Relaxed structures: AlNbO2Se2

In AlNbO2Se2, every Al atom was replaced by Fe or Ga. Each began in the structure of AlNbO2Se2, and the atoms and the lattice relaxed within its symmetry.

FeNbO2Se2 (Cmmm), held on the lattice of AlNbO2Se2, relaxed in PBEsol (VASP) (doubtful):
{"group": "Cmmm", "cell": {"a": 6.154, "b": 8.728, "c": 3.405}, "sites": [["Fe", "2a", 0, 0, 0], ["Nb", "2c", 0, 0.5, 0.5], ["O", "4g", 0.1889, 0.5, 0], ["Se", "4j", 0, 0.1931, 0.5]]}
